Relaxed structures: SnGeSi2O8

In SnGeSi2O8, every Sn atom was replaced by Zr, Hf or Pb. Each began in the structure of SnGeSi2O8, and the atoms and the lattice relaxed within its symmetry.

HfGeSi2O8 (C2/m), relaxed in r2SCAN (VASP):
{"group": "C2/m", "cell": {"a": 8.762, "b": 5.77, "c": 4.41, "beta": 91.53}, "sites": [["Ge", "2c", 0, 0, 0.5], ["Hf", "2d", 0, 0.5, 0.5], ["O", "4i", 0.1577, 0.5, 0.1593], ["O", "4i", 0.159, 0, 0.2034], ["O", "8j", 0.1061, 0.2332, 0.7135], ["Si", "4e", 0.25, 0.25, 0]]}

PbGeSi2O8 (C2/m), relaxed in r2SCAN (VASP):
{"group": "C2/m", "cell": {"a": 8.783, "b": 5.852, "c": 4.47, "beta": 91.94}, "sites": [["Ge", "2c", 0, 0, 0.5], ["O", "4i", 0.1575, 0.5, 0.142], ["O", "4i", 0.159, 0, 0.2038], ["O", "8j", 0.1085, 0.2243, 0.7131], ["Pb", "2d", 0, 0.5, 0.5], ["Si", "4e", 0.25, 0.25, 0]]}
